Fe2NiZnC (P4/mmm)

Fe2NiZnC was built from Fe2NiZnN (P4/mmm) by replacing N by C.

The geometry is from PBEsol (VASP, 520 eV cutoff) under symmetry constraints. Single-point runs followed with r2SCAN (Quantum ESPRESSO). Values from the machine-learned potential PET-OMat-S follow a separate relaxation.

Computing times, on virtual CPUs of a shared Intel Xeon server
Method | k-points | One run
PBEsol (VASP) | 10×10×10 | not given
r2SCAN (Quantum ESPRESSO) | 10×10×10 | 5.6 min on 16 CPUs
PET-OMat-S | n/a | under 1 s on 1 CPU
PBEsol+DMFT (w2dynamics) | 16×16×16 | not given
One run is the wall time to compute the 5-atom cell from scratch, at fixed geometry with those k-points, plus any analysis of its bands, orbitals and charges, which differs between methods. DMFT's k-points and times are for primitive cells, which can have fewer atoms, and one run covers its bands and all the iterations of its loop.

The formation energy's elemental references include diamond-cubic C. The density of states is a broadened average over interpolated bands, and can be 20% or more from the value at the Fermi level itself. Bulk Fe2NiZnC was computed with parallel spins. At its relaxed geometry under PBEsol, the lower of two antiparallel starts ends within 15 meV per magnetic atom, so the true order is left open.

data_Fe2NiZnC
_symmetry_space_group_name_H-M 'P4/mmm'
_symmetry_Int_Tables_number 123
_cell_length_a 3.707
_cell_length_b 3.707
_cell_length_c 3.765
_cell_angle_alpha 90
_cell_angle_beta 90
_cell_angle_gamma 90
loop_
_atom_site_label
_atom_site_fract_x
_atom_site_fract_y
_atom_site_fract_z
C1 0 0 0.5
Fe1 0 0.5 0.5
Ni1 0 0 0
Zn1 0.5 0.5 0

Property | PBEsol | PET-OMat-S | r2SCAN
Formation energy (eV/atom) | −0.045 | −0.034 | n/a
Spin moment per atom (μB) | 0.54 | n/a | 0.97
Volume per atom (Å³) | 10.35 | 10.65 | n/a
Bulk modulus (GPa) | 217 | 191 | n/a
Density of states at E_F (states/eV per atom) | 0.81 | n/a | 0.52
Shear modulus (GPa) | 96 | 86 | n/a
Debye temperature from elasticity (K) | 531 | 505 | n/a

It has no band gap in PBEsol, and the states at the Fermi level are mainly Fe d. Dynamical mean-field theory (PBEsol+DMFT in w2dynamics; U = 7.2 eV and J = 0.82 eV on Fe d; U = 8.9 eV and J = 0.93 eV on Ni d) describes the paramagnet at 600 K. Such results depend on U and J. The paramagnet is a metal whose quasiparticles are damped, so its mass enhancement is rough. It has a mass enhancement of 2.8 and unscreened d moments of up to 1.1 μB.

At 0 K, PET-OMat-S finds no imaginary vibration in a supercell of 40 atoms.